Relaxed structures: WO3

In WO3, every O atom was replaced by S or Se. Each began in the structure of WO3, and the atoms and the lattice relaxed within its symmetry.

WO3 (P4/ncc), relaxed in revTPSS (VASP):
{"group": "P4/ncc", "origin": 2, "cell": {"a": 5.298, "c": 7.9}, "sites": [["O", "4c", 0.25, 0.25, 0.4939], ["O", "8f", 0.0389, 0.5389, 0.25], ["W", "4c", 0.25, 0.25, 0.2181]]}

WS3 (P4/ncc), relaxed in revTPSS (VASP):
{"group": "P4/ncc", "origin": 2, "cell": {"a": 5.827, "c": 12.267}, "sites": [["S", "4c", 0.25, 0.25, 0.0254], ["S", "8f", 0.1096, 0.6096, 0.25], ["W", "4c", 0.25, 0.25, 0.198]]}

WSe3 (P4/ncc), unstable to distortion according to a learned potential, relaxed in revTPSS (VASP):
{"group": "P4/ncc", "origin": 2, "cell": {"a": 6.192, "c": 12.571}, "sites": [["Se", "4c", 0.25, 0.25, 0.0189], ["Se", "8f", 0.1022, 0.6022, 0.25], ["W", "4c", 0.25, 0.25, 0.1973]]}
